Magnetic moments of Tl5VO4 (Pmn21)

The starting structure is that of Na5MnO4 (Pmn21), with Mn replaced by V, and Na replaced by Tl.

Method
VASP relaxed the atoms and the lattice in PBE+U, with PBE PAW potentials (O, V_pv, Tl_d), a 520 eV cutoff, Gaussian smearing of 0.05 eV, U = 3.25 eV on V d and 2×3×4 k-points along the computed cell's own vectors. r2SCAN was run once at that geometry, with no U, from the same starting spins. The spins are collinear and spin–orbit coupling is left out, so no moment has an orbital part. An atom's moment is the part within a sphere round it, so the atoms' moments needn't add up to the cell's.

Computing times, on virtual CPUs of a shared Intel Xeon server
Method | k-points | Work | Runs | Total CPU time
PBE+U (VASP) | 2×3×4 | 1 cell of 20 atoms, relaxed | 7 | 4.9 h
r2SCAN (VASP) | 2×3×4 | 1 cell of 20 atoms, fixed geometry | 1 | 94 min
A total includes any relaxation, mostly from another method's geometry, and further runs for band edges, spin states, other properties or references, whose cells and meshes can differ.

The atoms moved far, or the cell changed much in shape, as it relaxed. So its bonds may not be those of the starting structure. In a metal, r2SCAN tends to overstate moments. The PBE+U formation energy is against the pure elements, each relaxed by the same method but with no U on V. It includes the fitted corrections of Wang et al. (2021) that the Materials Project uses: −0.687 eV for each O and −1.700 eV for each V. In a test on known compounds, such values lay typically 0.05 eV per atom from measured enthalpies, and over 0.18 in one case of ten. It doesn't show whether the crystal is stable against other compounds.

Structure
The crystal is orthorhombic, Pmn21 (No. 31), with a = 10.253 Å, b = 8.331 Å, c = 6.045 Å. These and the sites are of the conventional cell, and the computed one has 20 atoms.

Element | Site | Position | Spin moment in PBE+U (μB) | Spin moment in r2SCAN (μB)
O | 2a | 0, 0.0657, 0.9491 | 0.00 | 0.00
O | 2a | 0, 0.7647, 0.7336 | 0.00 | 0.00
O | 4b | 0.1437, 0.8092, 0.1384 | 0.00 | 0.00
V | 2a | 0, 0.8630, 0.9916 | 0.00 | 0.00
Tl | 2a | 0, 0.4653, 0.6970 | 0.00 | 0.00
Tl | 4b | 0.1652, 0.5125, 0.1943 | 0.00 | 0.00
Tl | 4b | 0.2692, 0.1301, 0.0280 | 0.00 | 0.00

Results
Property | Method and value
Net spin moment of the 20-atom cell | PBE+U gives 0.00 μB, r2SCAN gives 0.01 μB
Formation energy | PBE+U gives −1.238 eV/atom
Volume | PBE+U gives 25.82 Å³ per atom

In PBE+U the state given has no atom with a moment of 0.1 μB or more, and no gap or one of under 0.1 eV. Its spins started with sizes of 3 μB on V. The crystal was first relaxed from a start with parallel spins, and one other pattern of signs was then tried at that geometry. That ended with much the same moments as the first. An order that wasn't tried may lie lower. The relaxation kept the symmetry of the atoms and their starting spins. Any distortions of under 0.02 Å were then averaged out.